Relaxed structures: Ti4VCrC4

Biaxial strain was applied to Ti4VCrC4 in the (001) plane. Positive strain is tensile. Indices refer to the conventional cell of the ordered crystal (P-1). On the hexagonal axes of the simpler crystal in which V and Cr aren't told apart, (001) is of the type {0001}. The atoms and the rest of the lattice relaxed, so that the only stress is the imposed one.

Ti4VCrC4 (C2/m), -1.2% biaxial strain in the (001) plane, relaxed in LDA:
{"group": "P-1", "cell": {"a": 2.929, "b": 5.065, "c": 7.235, "alpha": 96.95, "beta": 101.64, "gamma": 90.01}, "sites": [["C", "2i", 0.082, 0.6931, 0.1646], ["C", "2i", 0.4171, 0.8033, 0.8336], ["Cr", "1e", 0.5, 0.5, 0], ["Ti", "2i", 0.1627, 0.39, 0.3262], ["Ti", "2i", 0.3385, 0.1121, 0.6762], ["V", "1a", 0, 0, 0]]}

Ti4VCrC4 (C2/m), -2.4% biaxial strain in the (001) plane, relaxed in LDA:
{"group": "P-1", "cell": {"a": 2.893, "b": 5.004, "c": 7.271, "alpha": 96.75, "beta": 101.42, "gamma": 90.01}, "sites": [["C", "2i", 0.0818, 0.6927, 0.1644], ["C", "2i", 0.4173, 0.8035, 0.8339], ["Cr", "1e", 0.5, 0.5, 0], ["Ti", "2i", 0.1632, 0.3896, 0.328], ["Ti", "2i", 0.3381, 0.1123, 0.6747], ["V", "1a", 0, 0, 0]]}

Ti4VCrC4 (C2/m), -3.6% biaxial strain in the (001) plane, relaxed in LDA:
{"group": "P-1", "cell": {"a": 2.858, "b": 4.942, "c": 7.31, "alpha": 96.62, "beta": 101.2, "gamma": 90.01}, "sites": [["C", "2i", 0.0816, 0.6926, 0.1642], ["C", "2i", 0.4176, 0.8034, 0.8341], ["Cr", "1e", 0.5, 0.5, 0], ["Ti", "2i", 0.1638, 0.3897, 0.3296], ["Ti", "2i", 0.3377, 0.112, 0.6733], ["V", "1a", 0, 0, 0]]}

Ti4VCrC4 (C2/m), -3.6% biaxial strain in the (001) plane, other dimensions held, relaxed in LDA:
{"group": "P-1", "cell": {"a": 2.858, "b": 4.942, "c": 7.184, "alpha": 83.23, "beta": 78.53, "gamma": 89.99}, "sites": [["C", "2i", 0.0828, 0.6929, 0.8346], ["C", "2i", 0.4164, 0.8031, 0.167], ["Cr", "1e", 0.5, 0.5, 0], ["Ti", "2i", 0.1661, 0.3903, 0.6681], ["Ti", "2i", 0.3353, 0.1114, 0.329], ["V", "1a", 0, 0, 0]]}
